Crystal record: ZrTa3Si3GeTe4 (Cm)

ZrTa3Si3GeTe4 was built from TaSiTe (P4/nmm) by replacing 25% of the Ta by Zr in an ordered pattern, then replacing 25% of the Si by Ge in an ordered pattern.

We optimised the atoms and lattice with plane-wave r2SCAN+D3(BJ) in our DFT code, keeping the symmetry. We then ran SOGGA11 (VASP) on the result. For comparison we relaxed it with the hybrid HSE06+D3(BJ) (our DFT code) and rVV10 (our DFT code).

Computing times, on virtual CPUs of a shared AMD EPYC server
Method | k-points | One run
r2SCAN+D3(BJ) (our DFT code) | 6×6×6 | 3.8 min on 1 CPU
rVV10 (our DFT code) | 6×6×6 | 2.4 min on 1 CPU
SOGGA11 (VASP) | 6×6×6 | not given
HSE12s (our DFT code) | 6×6×6 | 2.7 min on 12 CPUs
HSE06+D3(BJ) (our DFT code) | 6×6×6 | 1.8 min on 8 CPUs
One run is the wall time to compute the 12-atom cell from scratch, at fixed geometry with those k-points, plus any analysis of its bands, orbitals and charges, which differs between methods.

HSE06+D3(BJ) (our DFT code): In tests on layered crystals, this functional made a layer's own lattice about 1% too small, and put the layers about 3% too close. HSE06+D3(BJ) tends to make a metal's bands too wide and its moments too large, so a GGA is often nearer to measurement. SOGGA11 is a GGA of the Minnesota family, which keeps the gradient expansion to second order and was otherwise fitted to molecules. The density of states is a broadened average over interpolated bands, and can be 20% or more from the value at the Fermi level itself.

Monoclinic, Cm (No. 8), with a = 7.141 Å, b = 7.138 Å, c = 10.702 Å, β = 109.5°
Ge 2a (0.001, 0, 0.0029)
Si 2a (0.501, 0, 0.0026), 4b (0.252, 0.248, 0.0034)
Te 2a (0.415, 0, 0.3364), 2a (0.921, 0, 0.3367), 4b (0.330, 0.252, 0.6590)
Zr 2a (0.645, 0, 0.7954)
Ta 2a (0.158, 0, 0.8076), 4b (0.098, 0.256, 0.1967)

Property | r2SCAN+D3(BJ) | HSE06+D3(BJ) | rVV10 | SOGGA11
Formation energy (eV/atom) | −0.522 | −0.600 | −0.348 | n/a
Volume per atom (Å³) | 21.43 | 19.90 | 22.40 | n/a
Bulk modulus (GPa) | n/a | n/a | 54 | n/a
Density of states within 0.4 eV of E_F (states/eV per atom) | 0.36 | 0.32 | 0.41 | 0.40
Shear modulus (GPa) | n/a | n/a | 31 | n/a

It has no band gap in r2SCAN+D3(BJ), and the states at the Fermi level are mainly Ta d. It has none in HSE12s or HSE06+D3(BJ) either.

At 0 K, r2SCAN+D3(BJ) finds no imaginary vibration at the zone centre.